Relaxed structures: MnNi3Ga2

Films of MnNi3Ga2 with (10-10) faces were cut to different thicknesses. Each has the bulk's composition, and bare surfaces. Indices refer to the conventional cell of the ordered crystal (P-3m1). On the cubic axes of the simpler crystal in which Mn and Ga aren't told apart, (10-10) is of the type {211}. The in-plane lattice was held at the bulk's, and all atoms relaxed.

The (10-10) surface of MnNi3Ga2 (P-3m1), 3.5 Å film, spin-polarized, relaxed in PBEsol:
6
Lattice="4.0366 0 0 0 4.989 0 0 0 15.3306" pbc="T T F"
Ga 0 3.45 6.47
Ni 0 0.979 6.609
Mn 2.018 0 7.665
Ni 2.018 2.494 7.665
Ni 0 4.01 8.721
Ga 0 1.539 8.86

The (10-10) surface of MnNi3Ga2 (P-3m1), 3.5 Å film, spin-polarized, relaxed in r2SCAN:
6
Lattice="4.0688 0 0 0 5.0289 0 0 0 15.3306" pbc="T T F"
Ga 0 3.468 6.49
Ni 0 0.998 6.59
Mn 2.034 0 7.665
Ni 2.034 2.514 7.665
Ni 0 4.031 8.74
Ga 0 1.561 8.84

The (10-10) surface of MnNi3Ga2 (P-3m1), 7.0 Å film, spin-polarized, relaxed in PBEsol:
12
Lattice="4.0366 0 0 0 4.989 0 0 0 18.8264" pbc="T T F"
Ga 0 3.448 6.546
Ni 0 0.982 6.706
Mn 2.018 4.941 7.51
Ni 2.018 2.457 7.618
Ga 0 1.658 8.928
Ni 0 4.212 8.902
Ni 2.018 0.777 9.925
Ga 2.018 3.331 9.899
Ni 0 2.532 11.208
Mn 0 0.048 11.316
Ni 2.018 4.007 12.121
Ga 2.018 1.541 12.281

The (10-10) surface of MnNi3Ga2 (P-3m1), 7.0 Å film, spin-polarized, relaxed in r2SCAN:
12
Lattice="4.0688 0 0 0 5.0289 0 0 0 18.8264" pbc="T T F"
Ga 0 3.461 6.529
Ni 0 1.01 6.682
Mn 2.034 4.992 7.48
Ni 2.034 2.492 7.634
Ga 0 1.668 8.915
Ni 0 4.238 8.881
Ni 2.034 0.791 9.945
Ga 2.034 3.361 9.911
Ni 0 2.537 11.193
Mn 0 0.036 11.346
Ni 2.034 4.019 12.145
Ga 2.034 1.568 12.297

The (10-10) surface of MnNi3Ga2 (P-3m1), 10.5 Å film, spin-polarized, relaxed in PBEsol:
18
Lattice="4.0366 0 0 0 4.989 0 0 0 22.3223" pbc="T T F"
Ga 0 3.461 6.513
Ni 0 1.006 6.66
Mn 2.018 4.98 7.528
Ni 2.018 2.498 7.675
Ga 0 1.617 8.886
Ni 0 4.141 8.852
Ni 2.018 0.836 9.974
Ga 2.018 3.395 9.996
Mn 0 0 11.161
Ni 0 2.494 11.161
Ga 2.018 1.594 12.327
Ni 2.018 4.153 12.349
Ga 0 3.372 13.436
Ni 0 0.848 13.471
Ni 2.018 2.491 14.648
Mn 2.018 0.009 14.794
Ni 0 3.983 15.662
Ga 0 1.528 15.809

The (10-10) surface of MnNi3Ga2 (P-3m1), 14.0 Å film, spin-polarized, relaxed in PBEsol:
24
Lattice="4.0366 0 0 0 4.989 0 0 0 25.8181" pbc="T T F"
Ga 0 3.442 6.534
Ni 0 0.983 6.669
Mn 2.018 4.946 7.527
Ni 2.018 2.463 7.662
Ga 0 1.59 8.905
Ni 0 4.119 8.89
Ni 2.018 0.765 9.958
Ga 2.018 3.32 9.964
Ni 0 2.457 11.231
Mn 0 4.954 11.212
Ga 2.018 1.468 12.294
Ni 2.018 3.967 12.278
Ni 0 1.022 13.54
Ga 0 3.521 13.525
Mn 2.018 0.035 14.606
Ni 2.018 2.532 14.587
Ga 0 1.669 15.854
Ni 0 4.224 15.86
Ni 2.018 0.87 16.928
Ga 2.018 3.399 16.913
Ni 0 2.526 18.156
Mn 0 0.043 18.291
Ni 2.018 4.006 19.149
Ga 2.018 1.547 19.284

The (10-10) surface of MnNi3Ga2 (P-3m1), 14.0 Å film, spin-polarized, relaxed in r2SCAN:
24
Lattice="4.0688 0 0 0 5.0289 0 0 0 25.8181" pbc="T T F"
Ga 0 3.482 6.492
Ni 0 1.039 6.605
Mn 2.034 5.016 7.462
Ni 2.034 2.519 7.633
Ga 0 1.616 8.855
Ni 0 4.161 8.855
Ni 2.034 0.802 9.942
Ga 2.034 3.357 9.936
Ni 0 2.459 11.194
Mn 0 4.984 11.213
Ga 2.034 1.464 12.294
Ni 2.034 3.931 12.268
Ni 0 1.098 13.55
Ga 0 3.565 13.524
Mn 2.034 0.044 14.606
Ni 2.034 2.57 14.625
Ga 0 1.672 15.882
Ni 0 4.227 15.876
Ni 2.034 0.867 16.963
Ga 2.034 3.413 16.963
Ni 0 2.51 18.185
Mn 0 0.013 18.356
Ni 2.034 3.99 19.213
Ga 2.034 1.547 19.326
